Relaxed structures: Fe3Co5

One point defect at a time was put into Fe3Co5: Fe vacancy (site 2 of 2); Co vacancy (next to 8 Co); B interstitial. The perfect cell has 32 atoms. Its lattice was held, and the atoms relaxed.

Fe3Co5 (R-3m), spin-polarized, relaxed in r2SCAN:
{"group": "R-3m", "cell": {"a": 3.999, "c": 19.588}, "sites": [["Co", "3b", 0, 0, 0.5], ["Co", "6c", 0, 0, 0.1248], ["Co", "6c", 0, 0, 0.3751], ["Fe", "3a", 0, 0, 0], ["Fe", "6c", 0, 0, 0.2496]]}

Fe3Co5 (R-3m), spin-polarized, relaxed in PBEsol:
{"group": "R-3m", "cell": {"a": 3.942, "c": 19.363}, "sites": [["Co", "3b", 0, 0, 0.5], ["Co", "6c", 0, 0, 0.1234], ["Co", "6c", 0, 0, 0.3741], ["Fe", "3a", 0, 0, 0], ["Fe", "6c", 0, 0, 0.248]]}

Fe3Co5 (R-3m), spin-polarized, relaxed in r2SCAN+rVV10:
{"group": "R-3m", "cell": {"a": 3.985, "c": 19.523}, "sites": [["Co", "3b", 0, 0, 0.5], ["Co", "6c", 0, 0, 0.1248], ["Co", "6c", 0, 0, 0.3751], ["Fe", "3a", 0, 0, 0], ["Fe", "6c", 0, 0, 0.2495]]}

A neutral Fe vacancy (site 2 of 2) in Fe3Co5 (R-3m), 32-atom cell, spin-polarized, relaxed in r2SCAN:
{"group": "R3m", "cell": {"a": 7.998, "c": 19.588}, "sites": [["Co", "3a", 0, 0, 0.1253], ["Co", "3a", 0, 0, 0.3744], ["Co", "3a", 0, 0, 0.4995], ["Co", "3a", 0, 0, 0.6251], ["Co", "3a", 0, 0, 0.8734], ["Co", "9b", 0.0001, 0.5, 0.6246], ["Co", "9b", 0.0009, 0.5005, 0.3759], ["Co", "9b", 0.003, 0.5015, 0.8752], ["Co", "9b", 0.0037, 0.5019, 0.4989], ["Co", "9b", 0.1693, 0.3385, 0.4581], ["Fe", "3a", 0, 0, 0.2503], ["Fe", "3a", 0, 0, 0.9998], ["Fe", "9b", 0.0026, 0.5013, 0.2495], ["Fe", "9b", 0.1679, 0.3358, 0.084], ["Fe", "9b", 0.1683, 0.3365, 0.3339]]}

A neutral Fe vacancy (site 2 of 2) in Fe3Co5 (R-3m), 32-atom cell, spin-polarized, relaxed in PBEsol:
{"group": "R3m", "cell": {"a": 7.884, "c": 19.363}, "sites": [["Co", "3a", 0, 0, 0.1246], ["Co", "3a", 0, 0, 0.3742], ["Co", "3a", 0, 0, 0.4994], ["Co", "3a", 0, 0, 0.6267], ["Co", "3a", 0, 0, 0.8726], ["Co", "9b", 0.0011, 0.5005, 0.4996], ["Co", "9b", 0.0013, 0.5007, 0.8764], ["Co", "9b", 0.0034, 0.5017, 0.3751], ["Co", "9b", 0.1668, 0.3337, 0.959], ["Co", "9b", 0.172, 0.3439, 0.4565], ["Fe", "3a", 0, 0, 0.2492], ["Fe", "3a", 0, 0, 0.9998], ["Fe", "9b", 0.001, 0.5005, 0.2482], ["Fe", "9b", 0.1677, 0.3354, 0.0852], ["Fe", "9b", 0.1679, 0.3358, 0.3339]]}

A neutral Fe vacancy (site 2 of 2) in Fe3Co5 (R-3m), 32-atom cell, spin-polarized, relaxed in r2SCAN+rVV10:
{"group": "R3m", "cell": {"a": 7.97, "c": 19.523}, "sites": [["Co", "3a", 0, 0, 0.1253], ["Co", "3a", 0, 0, 0.3744], ["Co", "3a", 0, 0, 0.4995], ["Co", "3a", 0, 0, 0.6253], ["Co", "3a", 0, 0, 0.8733], ["Co", "9b", 0.0001, 0.5001, 0.6247], ["Co", "9b", 0.0012, 0.5006, 0.3759], ["Co", "9b", 0.003, 0.5015, 0.8752], ["Co", "9b", 0.0037, 0.5018, 0.499], ["Co", "9b", 0.1695, 0.3391, 0.458], ["Fe", "3a", 0, 0, 0.2503], ["Fe", "3a", 0, 0, 0.9999], ["Fe", "9b", 0.0027, 0.5014, 0.2494], ["Fe", "9b", 0.1679, 0.3359, 0.084], ["Fe", "9b", 0.1683, 0.3366, 0.3339]]}

A neutral Co vacancy (next to 8 Co) in Fe3Co5 (R-3m), 32-atom cell, spin-polarized, relaxed in r2SCAN:
{"group": "R-3m", "cell": {"a": 7.998, "c": 19.588}, "sites": [["Co", "6c", 0, 0, 0.1249], ["Co", "6c", 0, 0, 0.3751], ["Co", "9e", 0, 0.5, 0], ["Co", "18h", 0.0005, 0.5002, 0.1246], ["Co", "18h", 0.0007, 0.5004, 0.3749], ["Fe", "3b", 0, 0, 0.5], ["Fe", "6c", 0, 0, 0.2499], ["Fe", "9d", 0, 0.5, 0.5], ["Fe", "18h", 0.0033, 0.5017, 0.7491]]}

A neutral Co vacancy (next to 8 Co) in Fe3Co5 (R-3m), 32-atom cell, spin-polarized, relaxed in PBEsol:
{"group": "R-3m", "cell": {"a": 7.884, "c": 19.363}, "sites": [["Co", "6c", 0, 0, 0.1247], ["Co", "6c", 0, 0, 0.3768], ["Co", "9e", 0, 0.5, 0], ["Co", "18h", 0.0001, 0.5, 0.8745], ["Co", "18h", 0.0061, 0.503, 0.6251], ["Fe", "3b", 0, 0, 0.5], ["Fe", "6c", 0, 0, 0.2526], ["Fe", "9d", 0, 0.5, 0.5], ["Fe", "18h", 0.0013, 0.5006, 0.7485]]}

A neutral Co vacancy (next to 8 Co) in Fe3Co5 (R-3m), 32-atom cell, spin-polarized, relaxed in r2SCAN+rVV10:
{"group": "R-3m", "cell": {"a": 7.97, "c": 19.523}, "sites": [["Co", "6c", 0, 0, 0.1247], ["Co", "6c", 0, 0, 0.3752], ["Co", "9e", 0, 0.5, 0], ["Co", "18h", 0.0002, 0.5001, 0.3748], ["Co", "18h", 0.0004, 0.5002, 0.1246], ["Fe", "3b", 0, 0, 0.5], ["Fe", "6c", 0, 0, 0.25], ["Fe", "9d", 0, 0.5, 0.5], ["Fe", "18h", 0.0033, 0.5016, 0.7491]]}

A neutral B interstitial in Fe3Co5 (R-3m), 32-atom cell, spin-polarized, relaxed in r2SCAN:
33
Lattice="7.9977 0 0 3.9988 -6.9262 0 3.9988 2.3087 -6.5293" pbc="T T T"
Co 12.263 -2.463 -5.973
Co 8.033 -2.318 -5.73
Co 10.023 1.128 -5.73
Co 6.005 1.15 -5.739
Fe 6.069 -3.504 -4.918
Fe 10.036 -3.487 -4.907
Fe 4.039 -0.021 -4.907
Fe 7.933 0.037 -4.913
B 11.066 -1.772 -4.831
Co 8.037 -4.64 -4.13
Co 12.046 -4.622 -4.124
Co 6.027 -1.195 -4.124
Co 9.727 -0.998 -3.923
Co 6.021 -5.736 -3.268
Co 4.042 -2.333 -3.272
Co 7.978 -2.347 -3.268
Co 6.022 1.141 -3.305
Co 10.026 -3.454 -2.473
Co 4.005 -0.029 -2.473
Co 6.049 -3.492 -2.443
Co 7.986 0.007 -2.443
Fe 8.074 -4.661 -1.743
Fe 12.023 -4.62 -1.675
Fe 6.014 -1.176 -1.675
Fe 2.018 -1.165 -1.613
Co 10.073 -5.816 -0.884
Co 6.038 -5.783 -0.84
Co 4.051 -2.339 -0.828
Co 8.027 -2.337 -0.84
Fe 2.077 -3.467 -0.054
Fe 4.041 -0.066 -0.054
Fe 6.036 -3.485 -0.01
Fe 8.025 -0.016 -0.031

A neutral B interstitial in Fe3Co5 (R-3m), 32-atom cell, spin-polarized, relaxed in PBEsol:
33
Lattice="7.8845 0 0 3.9422 -6.8282 0 3.9422 2.2761 -6.4545" pbc="T T T"
Fe 9.903 -1.165 -6.439
Co 12.116 -2.443 -5.915
Co 7.912 -2.29 -5.689
Co 5.917 1.136 -5.677
Co 9.881 1.121 -5.689
Fe 7.842 0.024 -4.862
Fe 6 -3.464 -4.815
Fe 9.886 -3.415 -4.825
B 10.897 -1.739 -4.805
Fe 3.959 -0.026 -4.825
Co 7.951 -4.591 -4.127
Co 11.865 -4.568 -4.106
Co 5.947 -1.163 -4.106
Co 9.582 -0.98 -3.841
Co 3.974 -2.294 -3.25
Co 5.942 1.122 -3.266
Co 5.955 -5.615 -3.229
Co 7.841 -2.35 -3.229
Co 5.915 -3.415 -2.379
Co 9.88 -3.415 -2.419
Co 3.955 -0.021 -2.419
Co 7.883 0.001 -2.399
Fe 7.925 -4.576 -1.749
Fe 11.857 -4.568 -1.68
Fe 5.942 -1.156 -1.68
Fe 1.999 -1.154 -1.59
Co 9.93 -5.733 -0.863
Co 5.952 -5.708 -0.818
Co 4.001 -2.31 -0.834
Co 7.919 -2.3 -0.818
Fe 2.053 -3.411 -0.053
Fe 3.98 -0.072 -0.053
Fe 7.917 -0.019 -0.032

A neutral B interstitial in Fe3Co5 (R-3m), 32-atom cell, spin-polarized, relaxed in r2SCAN+rVV10:
33
Lattice="7.9704 0 0 3.9852 -6.9026 0 3.9852 2.3009 -6.5076" pbc="T T T"
Co 12.223 -2.455 -5.956
Co 8.006 -2.311 -5.712
Co 5.985 1.146 -5.72
Co 9.989 1.125 -5.712
Fe 6.048 -3.492 -4.901
Fe 10 -3.475 -4.889
Fe 4.025 -0.02 -4.889
Fe 7.907 0.037 -4.896
B 11.029 -1.766 -4.815
Co 8.009 -4.624 -4.117
Co 12.004 -4.606 -4.111
Co 6.006 -1.19 -4.111
Co 9.693 -0.995 -3.908
Co 6.001 -5.715 -3.257
Co 4.029 -2.326 -3.259
Co 7.95 -2.339 -3.257
Co 6.001 1.137 -3.294
Co 9.991 -3.442 -2.464
Co 3.991 -0.029 -2.464
Co 6.027 -3.48 -2.435
Co 7.958 0.007 -2.434
Fe 8.045 -4.645 -1.739
Fe 11.983 -4.605 -1.671
Fe 5.994 -1.173 -1.671
Fe 2.012 -1.162 -1.607
Co 10.039 -5.796 -0.881
Co 6.017 -5.764 -0.837
Co 4.038 -2.331 -0.825
Co 8 -2.329 -0.837
Fe 2.071 -3.455 -0.054
Fe 4.027 -0.066 -0.054
Fe 6.016 -3.473 -0.01
Fe 7.998 -0.016 -0.031
